Relaxed structures: TiPt3Si3Ge

In TiPt3Si3Ge, a fraction x of the Pt atoms was replaced by Pd. Every composition used one cell of 8 atoms with 3 of these sites, and the atoms and the lattice relaxed.

TiPd3Si3Ge (Pm), relaxed in PBEsol (VASP):
{"group": "Pm", "cell": {"a": 5.867, "b": 3.078, "c": 6.584, "beta": 90.69}, "sites": [["Ge", "1b", 0.8178, 0.5, 0.5597], ["Pd", "1a", 0.0124, 0, 0.8154], ["Pd", "1a", 0.4928, 0, 0.692], ["Pd", "1b", 0.0025, 0.5, 0.189], ["Si", "1a", 0.1724, 0, 0.4501], ["Si", "1a", 0.6804, 0, 0.0459], ["Si", "1b", 0.3308, 0.5, 0.944], ["Ti", "1b", 0.4908, 0.5, 0.304]]}
